Relaxed structures: InGaAlP3

Biaxial strain was applied to InGaAlP3 in the (0001) plane. Positive strain is tensile. Indices refer to the conventional cell of the ordered crystal (P3m1). The atoms and the rest of the lattice relaxed, so that the only stress is the imposed one.

InGaAlP3 (P3m1), -1% biaxial strain in the (0001) plane, relaxed in PBE (ABINIT):
{"group": "P3m1", "cell": {"a": 3.958, "c": 9.885}, "sites": [["Al", "1a", 0, 0, 0.3269], ["Ga", "1b", "1/3", "2/3", 0.008], ["In", "1c", "2/3", "1/3", 0.6693], ["P", "1a", 0, 0, 0.5663], ["P", "1b", "1/3", "2/3", 0.2502], ["P", "1c", "2/3", "1/3", 0.9292]]}

InGaAlP3 (P3m1), -2% biaxial strain in the (0001) plane, relaxed in PBE (ABINIT):
{"group": "P3m1", "cell": {"a": 3.918, "c": 9.936}, "sites": [["Al", "1a", 0, 0, 0.3274], ["Ga", "1b", "1/3", "2/3", 0.0086], ["In", "1c", "2/3", "1/3", 0.6705], ["P", "1a", 0, 0, 0.5654], ["P", "1b", "1/3", "2/3", 0.2493], ["P", "1c", "2/3", "1/3", 0.9287]]}

InGaAlP3 (P3m1), -3% biaxial strain in the (0001) plane, relaxed in PBE (ABINIT):
{"group": "P3m1", "cell": {"a": 3.878, "c": 9.988}, "sites": [["Al", "1a", 0, 0, 0.328], ["Ga", "1b", "1/3", "2/3", 0.0093], ["In", "1c", "2/3", "1/3", 0.6718], ["P", "1a", 0, 0, 0.5644], ["P", "1b", "1/3", "2/3", 0.2484], ["P", "1c", "2/3", "1/3", 0.9282]]}

InGaAlP3 (P3m1), -3% biaxial strain in the (0001) plane, other dimensions held, relaxed in PBE (ABINIT):
{"group": "P3m1", "cell": {"a": 3.878, "c": 9.836}, "sites": [["Al", "1a", 0, 0, 0.3271], ["Ga", "1b", "1/3", "2/3", 0.0086], ["In", "1c", "2/3", "1/3", 0.6712], ["P", "1a", 0, 0, 0.565], ["P", "1b", "1/3", "2/3", 0.2491], ["P", "1c", "2/3", "1/3", 0.9289]]}
